Computed properties of Ti3SSe5 (Cm)

Ti3SSe5 was built from Sn3SSe5 (Cm; itself made from SnSe2 by substitution) by replacing Sn by Ti.

VASP relaxed the cell in r2SCAN+D3(BJ), with PBE PAW potentials (S, Ti_sv, Se), a 450 eV cutoff, Gaussian smearing of 0.1 eV. That geometry also served for MGGAC (VASP). A copy was also relaxed with rev-vdW-DF2 (VASP).

Computing times, on virtual CPUs of a shared AMD EPYC server
Method | k-points | One run
r2SCAN+D3(BJ) (VASP) | 9×9×4 | not given
r2SCAN+D3(BJ) (GPAW) | 9×9×4 | 12 min on 8 CPUs
rev-vdW-DF2 (VASP) | 9×9×4 | not given
r2SCAN+rVV10 (VASP) | 9×9×4 | not given
MGGAC (VASP) | 9×9×4 | not given
HSE06+D3(BJ) (VASP) | 5×5×2 | not given
One run is the wall time to compute the 9-atom cell from scratch, at fixed geometry with those k-points, plus any analysis of its bands, orbitals and charges, which differs between methods.

The formation energy's elemental references include the S8 molecule. MGGAC is a meta-GGA whose exchange comes from a model hole and depends on the kinetic energy density alone. The density of states is a broadened average over interpolated bands, and can be 20% or more from the value at the Fermi level itself.

{"space_group": "Cm (No. 8)", "abc_angstrom": [13.45, 3.511, 8.554], "angles": [90, 107.74, 90], "sites": [["S", "2a", 0.8547, 0, 0.4797], ["Se", "2a", 0.1977, 0, 0.1379], ["Se", "2a", 0.4723, 0, 0.1964], ["Se", "2a", 0.5291, 0, 0.8016], ["Se", "2a", 0.8047, 0, 0.8612], ["Se", "2a", 0.1366, 0, 0.5281], ["Ti", "2a", 0.0005, 0, 0.999], ["Ti", "2a", 0.3338, 0, 0.661], ["Ti", "2a", 0.6705, 0, 0.335]]}

Property | r2SCAN+D3(BJ) | rev-vdW-DF2 | MGGAC
Formation energy (eV/atom) | −1.352 | −1.207 | n/a
Volume per atom (Å³) | 21.38 | 21.02 | n/a
Density of states at E_F (states/eV per atom) | 0.20 | 0.30 | 0.12

It has no band gap in r2SCAN+D3(BJ), and the states at the Fermi level are mainly Ti d and Se p.